Relaxed structures: CsBiS2

In CsBiS2, every Bi atom was replaced by As or Sb. Each began in the structure of CsBiS2, and the atoms and the lattice relaxed within its symmetry.

CsSbS2 (R3m), unstable to distortion according to a learned potential, relaxed in PBEsol (our DFT code):
{"group": "R3m", "cell": {"a": 4.048, "c": 23.927}, "sites": [["Cs", "3a", 0, 0, 0.0003], ["S", "3a", 0, 0, 0.5642], ["S", "3a", 0, 0, 0.772], ["Sb", "3a", 0, 0, 0.1681]]}

CsSbS2 (R3m), unstable to distortion according to a learned potential, relaxed in PBEsol+D3(BJ) (VASP):
{"group": "R3m", "cell": {"a": 3.983, "c": 23.723}, "sites": [["Cs", "3a", 0, 0, 0.9996], ["S", "3a", 0, 0, 0.2289], ["S", "3a", 0, 0, 0.435], ["Sb", "3a", 0, 0, 0.8319]]}
